Relaxed structures: HfPd2Te6

In HfPd2Te6, one Te atom in 24 (site 2 of 3) was replaced by Se, Br or I. All runs used one cell of 36 atoms, in which the atoms and the lattice relaxed.

HfPd2Te6 (P-3m1), relaxed in r2SCAN+D3(BJ) (our DFT code):
{"group": "P-3m1", "cell": {"a": 4.015, "c": 17.383}, "sites": [["Hf", "1b", 0, 0, 0.5], ["Pd", "2c", 0, 0, 0.1499], ["Te", "2d", "1/3", "2/3", 0.2288], ["Te", "2d", "1/3", "2/3", 0.5992], ["Te", "2d", "1/3", "2/3", 0.9285]]}

HfPd2Te6 (P-3m1), relaxed in rVV10 (our DFT code):
{"group": "P-3m1", "cell": {"a": 4.09, "c": 17.557}, "sites": [["Hf", "1b", 0, 0, 0.5], ["Pd", "2c", 0, 0, 0.1531], ["Te", "2d", "1/3", "2/3", 0.0733], ["Te", "2d", "1/3", "2/3", 0.4007], ["Te", "2d", "1/3", "2/3", 0.7672]]}

HfPd2Te6 (P-3m1), relaxed in BEEF-vdW (VASP):
{"group": "P-3m1", "cell": {"a": 4.075, "c": 18.144}, "sites": [["Hf", "1b", 0, 0, 0.5], ["Pd", "2c", 0, 0, 0.1498], ["Te", "2d", "1/3", "2/3", 0.0734], ["Te", "2d", "1/3", "2/3", 0.4045], ["Te", "2d", "1/3", "2/3", 0.7732]]}

HfPd2Te6 (P-3m1), relaxed in HSE06+D3(BJ) (our DFT code):
{"group": "P-3m1", "cell": {"a": 3.958, "c": 16.41}, "sites": [["Hf", "1b", 0, 0, 0.5], ["Pd", "2c", 0, 0, 0.1522], ["Te", "2d", "1/3", "2/3", 0.2342], ["Te", "2d", "1/3", "2/3", 0.6058], ["Te", "2d", "1/3", "2/3", 0.9294]]}

Se substituting for Te (site 2 of 3) in HfPd2Te6 (P-3m1), 1 in 24, relaxed in r2SCAN+D3(BJ) (our DFT code):
{"group": "P3m1", "cell": {"a": 8.008, "c": 17.324}, "sites": [["Hf", "1b", "1/3", "2/3", 0.498], ["Hf", "3d", 0.3329, 0.1665, 0.4985], ["Pd", "1b", "1/3", "2/3", 0.1508], ["Pd", "1b", "1/3", "2/3", 0.8508], ["Pd", "3d", 0.3289, 0.1644, 0.1523], ["Pd", "3d", 0.3331, 0.1666, 0.8502], ["Se", "1a", 0, 0, 0.2229], ["Te", "1a", 0, 0, 0.5986], ["Te", "1a", 0, 0, 0.929], ["Te", "1c", "2/3", "1/3", 0.0783], ["Te", "1c", "2/3", "1/3", 0.3989], ["Te", "1c", "2/3", "1/3", 0.7711], ["Te", "3d", 0.0011, 0.5006, 0.2305], ["Te", "3d", 0.1663, 0.3326, 0.3986], ["Te", "3d", 0.1667, 0.3333, 0.072], ["Te", "3d", 0.167, 0.334, 0.7709], ["Te", "3d", 0.5, 0, 0.5981], ["Te", "3d", 0.5001, 0.0003, 0.9295]]}

Se substituting for Te (site 2 of 3) in HfPd2Te6 (P-3m1), 1 in 24, relaxed in rVV10 (our DFT code):
{"group": "P3m1", "cell": {"a": 8.159, "c": 17.498}, "sites": [["Hf", "1b", "1/3", "2/3", 0.498], ["Hf", "3d", 0.3327, 0.1663, 0.4988], ["Pd", "1b", "1/3", "2/3", 0.1537], ["Pd", "1b", "1/3", "2/3", 0.8477], ["Pd", "3d", 0.3287, 0.1644, 0.1552], ["Pd", "3d", 0.3332, 0.1666, 0.8471], ["Se", "1a", 0, 0, 0.2269], ["Te", "1a", 0, 0, 0.599], ["Te", "1a", 0, 0, 0.9274], ["Te", "1c", "2/3", "1/3", 0.0791], ["Te", "1c", "2/3", "1/3", 0.3994], ["Te", "1c", "2/3", "1/3", 0.7672], ["Te", "3d", 0.0002, 0.5001, 0.5984], ["Te", "3d", 0.0008, 0.5004, 0.2341], ["Te", "3d", 0.1661, 0.3322, 0.3985], ["Te", "3d", 0.1666, 0.3332, 0.0735], ["Te", "3d", 0.1669, 0.3338, 0.767], ["Te", "3d", 0.5002, 0.0004, 0.9279]]}

Se substituting for Te (site 2 of 3) in HfPd2Te6 (P-3m1), 1 in 24, relaxed in BEEF-vdW (VASP):
{"group": "P3m1", "cell": {"a": 8.125, "c": 18.122}, "sites": [["Hf", "1b", "1/3", "2/3", 0.4984], ["Hf", "3d", 0.3329, 0.1664, 0.4985], ["Pd", "1b", "1/3", "2/3", 0.1503], ["Pd", "1b", "1/3", "2/3", 0.851], ["Pd", "3d", 0.3287, 0.1643, 0.1518], ["Pd", "3d", 0.3332, 0.1666, 0.8507], ["Se", "1a", 0, 0, 0.2204], ["Te", "1a", 0, 0, 0.5947], ["Te", "1a", 0, 0, 0.9274], ["Te", "1c", "2/3", "1/3", 0.0802], ["Te", "1c", "2/3", "1/3", 0.4029], ["Te", "1c", "2/3", "1/3", 0.7735], ["Te", "3d", 0.0001, 0.5, 0.9276], ["Te", "3d", 0.0009, 0.5005, 0.2282], ["Te", "3d", 0.1666, 0.3331, 0.4025], ["Te", "3d", 0.1668, 0.3335, 0.0735], ["Te", "3d", 0.1668, 0.3336, 0.7732], ["Te", "3d", 0.5001, 0.0001, 0.5944]]}

Se substituting for Te (site 2 of 3) in HfPd2Te6 (P-3m1), 1 in 24, relaxed in HSE06+D3(BJ) (our DFT code):
{"group": "P3m1", "cell": {"a": 7.893, "c": 16.386}, "sites": [["Hf", "1b", "1/3", "2/3", 0.498], ["Hf", "3d", 0.3326, 0.1663, 0.4992], ["Pd", "1b", "1/3", "2/3", 0.1521], ["Pd", "1b", "1/3", "2/3", 0.8486], ["Pd", "3d", 0.3277, 0.1639, 0.1543], ["Pd", "3d", 0.3334, 0.1667, 0.8477], ["Se", "1a", 0, 0, 0.2291], ["Te", "1a", 0, 0, 0.6059], ["Te", "1a", 0, 0, 0.9297], ["Te", "1c", "2/3", "1/3", 0.0776], ["Te", "1c", "2/3", "1/3", 0.3935], ["Te", "1c", "2/3", "1/3", 0.7654], ["Te", "3d", 0.0004, 0.5002, 0.605], ["Te", "3d", 0.0011, 0.5005, 0.2351], ["Te", "3d", 0.1657, 0.3315, 0.3925], ["Te", "3d", 0.1665, 0.333, 0.0704], ["Te", "3d", 0.1669, 0.3338, 0.7655], ["Te", "3d", 0.5004, 0.0008, 0.9304]]}

Br substituting for Te (site 2 of 3) in HfPd2Te6 (P-3m1), 1 in 24, relaxed in r2SCAN+D3(BJ) (our DFT code):
{"group": "P3m1", "cell": {"a": 8.015, "c": 17.437}, "sites": [["Br", "1a", 0, 0, 0.2335], ["Hf", "1b", "1/3", "2/3", 0.5012], ["Hf", "3d", 0.3329, 0.1664, 0.4999], ["Pd", "1b", "1/3", "2/3", 0.1482], ["Pd", "1b", "1/3", "2/3", 0.8514], ["Pd", "3d", 0.3322, 0.1661, 0.8503], ["Pd", "3d", 0.3383, 0.1692, 0.148], ["Te", "1a", 0, 0, 0.5996], ["Te", "1a", 0, 0, 0.9292], ["Te", "1c", "2/3", "1/3", 0.0698], ["Te", "1c", "2/3", "1/3", 0.4009], ["Te", "1c", "2/3", "1/3", 0.7729], ["Te", "3d", 0.1663, 0.3325, 0.0703], ["Te", "3d", 0.1674, 0.3347, 0.4016], ["Te", "3d", 0.1675, 0.335, 0.7718], ["Te", "3d", 0.5006, 0.0012, 0.5994], ["Te", "3d", 0.5009, 0.0018, 0.2267], ["Te", "3d", 0.5012, 0.0024, 0.9298]]}

Br substituting for Te (site 2 of 3) in HfPd2Te6 (P-3m1), 1 in 24, relaxed in rVV10 (our DFT code):
{"group": "P3m1", "cell": {"a": 8.164, "c": 17.591}, "sites": [["Br", "1a", 0, 0, 0.2378], ["Hf", "1b", "1/3", "2/3", 0.5009], ["Hf", "3d", 0.3326, 0.1663, 0.4996], ["Pd", "1b", "1/3", "2/3", 0.1519], ["Pd", "1b", "1/3", "2/3", 0.8478], ["Pd", "3d", 0.3325, 0.1662, 0.8471], ["Pd", "3d", 0.3382, 0.1691, 0.1515], ["Te", "1a", 0, 0, 0.5995], ["Te", "1a", 0, 0, 0.9276], ["Te", "1c", "2/3", "1/3", 0.0714], ["Te", "1c", "2/3", "1/3", 0.4004], ["Te", "1c", "2/3", "1/3", 0.7685], ["Te", "3d", 0.1661, 0.3322, 0.0725], ["Te", "3d", 0.1672, 0.3344, 0.7676], ["Te", "3d", 0.1675, 0.335, 0.4012], ["Te", "3d", 0.5007, 0.0015, 0.5994], ["Te", "3d", 0.5008, 0.0017, 0.2313], ["Te", "3d", 0.501, 0.0021, 0.928]]}

Br substituting for Te (site 2 of 3) in HfPd2Te6 (P-3m1), 1 in 24, relaxed in BEEF-vdW (VASP):
{"group": "P3m1", "cell": {"a": 8.134, "c": 18.185}, "sites": [["Br", "1a", 0, 0, 0.2338], ["Hf", "1b", "1/3", "2/3", 0.5015], ["Hf", "3d", 0.3327, 0.1664, 0.5001], ["Pd", "1b", "1/3", "2/3", 0.1473], ["Pd", "1b", "1/3", "2/3", 0.8521], ["Pd", "3d", 0.3325, 0.1662, 0.851], ["Pd", "3d", 0.3382, 0.1691, 0.1469], ["Te", "1a", 0, 0, 0.5961], ["Te", "1a", 0, 0, 0.9278], ["Te", "1c", "2/3", "1/3", 0.0702], ["Te", "1c", "2/3", "1/3", 0.4046], ["Te", "1c", "2/3", "1/3", 0.7754], ["Te", "3d", 0.1663, 0.3325, 0.0712], ["Te", "3d", 0.1674, 0.3349, 0.4053], ["Te", "3d", 0.1676, 0.3352, 0.7742], ["Te", "3d", 0.5007, 0.0013, 0.5961], ["Te", "3d", 0.5012, 0.0024, 0.2237], ["Te", "3d", 0.5013, 0.0026, 0.9285]]}

Br substituting for Te (site 2 of 3) in HfPd2Te6 (P-3m1), 1 in 24, relaxed in HSE06+D3(BJ) (our DFT code):
{"group": "P3m1", "cell": {"a": 7.899, "c": 16.537}, "sites": [["Br", "1a", 0, 0, 0.2373], ["Hf", "1b", "1/3", "2/3", 0.5018], ["Hf", "3d", 0.3327, 0.1664, 0.5001], ["Pd", "1b", "1/3", "2/3", 0.1505], ["Pd", "1b", "1/3", "2/3", 0.8486], ["Pd", "3d", 0.3321, 0.166, 0.8475], ["Pd", "3d", 0.3361, 0.1681, 0.1506], ["Te", "1a", 0, 0, 0.6063], ["Te", "1a", 0, 0, 0.9298], ["Te", "1c", "2/3", "1/3", 0.07], ["Te", "1c", "2/3", "1/3", 0.3952], ["Te", "1c", "2/3", "1/3", 0.7671], ["Te", "3d", 0.1665, 0.3329, 0.0691], ["Te", "3d", 0.1671, 0.3343, 0.7663], ["Te", "3d", 0.1678, 0.3356, 0.3961], ["Te", "3d", 0.5009, 0.0017, 0.232], ["Te", "3d", 0.5009, 0.0018, 0.606], ["Te", "3d", 0.5013, 0.0025, 0.9302]]}

I substituting for Te (site 2 of 3) in HfPd2Te6 (P-3m1), 1 in 24, relaxed in r2SCAN+D3(BJ) (our DFT code):
{"group": "P3m1", "cell": {"a": 8.027, "c": 17.62}, "sites": [["Hf", "1b", "1/3", "2/3", 0.5047], ["Hf", "3d", 0.3334, 0.1667, 0.503], ["I", "1a", 0, 0, 0.237], ["Pd", "1b", "1/3", "2/3", 0.1443], ["Pd", "1b", "1/3", "2/3", 0.8509], ["Pd", "3d", 0.3322, 0.1661, 0.85], ["Pd", "3d", 0.3373, 0.1687, 0.1445], ["Te", "1a", 0, 0, 0.6013], ["Te", "1a", 0, 0, 0.9279], ["Te", "1c", "2/3", "1/3", 0.0677], ["Te", "1c", "2/3", "1/3", 0.4047], ["Te", "1c", "2/3", "1/3", 0.7734], ["Te", "3d", 0.1666, 0.3332, 0.067], ["Te", "3d", 0.1675, 0.3349, 0.7724], ["Te", "3d", 0.1678, 0.3356, 0.4062], ["Te", "3d", 0.5005, 0.0011, 0.2227], ["Te", "3d", 0.5007, 0.0015, 0.6017], ["Te", "3d", 0.501, 0.002, 0.9285]]}

I substituting for Te (site 2 of 3) in HfPd2Te6 (P-3m1), 1 in 24, relaxed in rVV10 (our DFT code):
{"group": "P3m1", "cell": {"a": 8.179, "c": 17.699}, "sites": [["Hf", "1b", "1/3", "2/3", 0.504], ["Hf", "3d", 0.3334, 0.1667, 0.5019], ["I", "1a", 0, 0, 0.2408], ["Pd", "1b", "1/3", "2/3", 0.1492], ["Pd", "1b", "1/3", "2/3", 0.847], ["Pd", "3d", 0.3324, 0.1662, 0.8465], ["Pd", "3d", 0.3379, 0.1689, 0.1491], ["Te", "1a", 0, 0, 0.6007], ["Te", "1a", 0, 0, 0.9264], ["Te", "1c", "2/3", "1/3", 0.0701], ["Te", "1c", "2/3", "1/3", 0.403], ["Te", "1c", "2/3", "1/3", 0.7686], ["Te", "3d", 0.1667, 0.3334, 0.0698], ["Te", "3d", 0.1671, 0.3342, 0.7676], ["Te", "3d", 0.1681, 0.3363, 0.4049], ["Te", "3d", 0.5004, 0.0009, 0.2288], ["Te", "3d", 0.5008, 0.0015, 0.9267], ["Te", "3d", 0.5009, 0.0019, 0.6014]]}

I substituting for Te (site 2 of 3) in HfPd2Te6 (P-3m1), 1 in 24, relaxed in BEEF-vdW (VASP):
{"group": "P3m1", "cell": {"a": 8.144, "c": 18.405}, "sites": [["Hf", "1b", "1/3", "2/3", 0.505], ["Hf", "3d", 0.3333, 0.1666, 0.5033], ["I", "1a", 0, 0, 0.2367], ["Pd", "1b", "1/3", "2/3", 0.1435], ["Pd", "1b", "1/3", "2/3", 0.8516], ["Pd", "3d", 0.3326, 0.1663, 0.8506], ["Pd", "3d", 0.3372, 0.1686, 0.1436], ["Te", "1a", 0, 0, 0.5978], ["Te", "1a", 0, 0, 0.9262], ["Te", "1c", "2/3", "1/3", 0.0684], ["Te", "1c", "2/3", "1/3", 0.4087], ["Te", "1c", "2/3", "1/3", 0.7758], ["Te", "3d", 0.1666, 0.3331, 0.0682], ["Te", "3d", 0.1675, 0.335, 0.7747], ["Te", "3d", 0.1677, 0.3354, 0.41], ["Te", "3d", 0.5007, 0.0015, 0.5983], ["Te", "3d", 0.5009, 0.0017, 0.2196], ["Te", "3d", 0.5011, 0.0022, 0.927]]}

I substituting for Te (site 2 of 3) in HfPd2Te6 (P-3m1), 1 in 24, relaxed in HSE06+D3(BJ) (our DFT code):
{"group": "P3m1", "cell": {"a": 7.914, "c": 16.608}, "sites": [["Hf", "1b", "1/3", "2/3", 0.5049], ["Hf", "3d", 0.3336, 0.1668, 0.5019], ["I", "1a", 0, 0, 0.2406], ["Pd", "1b", "1/3", "2/3", 0.1483], ["Pd", "1b", "1/3", "2/3", 0.8477], ["Pd", "3d", 0.3321, 0.1661, 0.8471], ["Pd", "3d", 0.3354, 0.1677, 0.1487], ["Te", "1a", 0, 0, 0.6071], ["Te", "1a", 0, 0, 0.9289], ["Te", "1c", "2/3", "1/3", 0.0694], ["Te", "1c", "2/3", "1/3", 0.397], ["Te", "1c", "2/3", "1/3", 0.7669], ["Te", "3d", 0.1669, 0.3339, 0.7661], ["Te", "3d", 0.167, 0.334, 0.0667], ["Te", "3d", 0.1688, 0.3375, 0.3991], ["Te", "3d", 0.5004, 0.0008, 0.2302], ["Te", "3d", 0.501, 0.0019, 0.9289], ["Te", "3d", 0.5013, 0.0025, 0.6078]]}
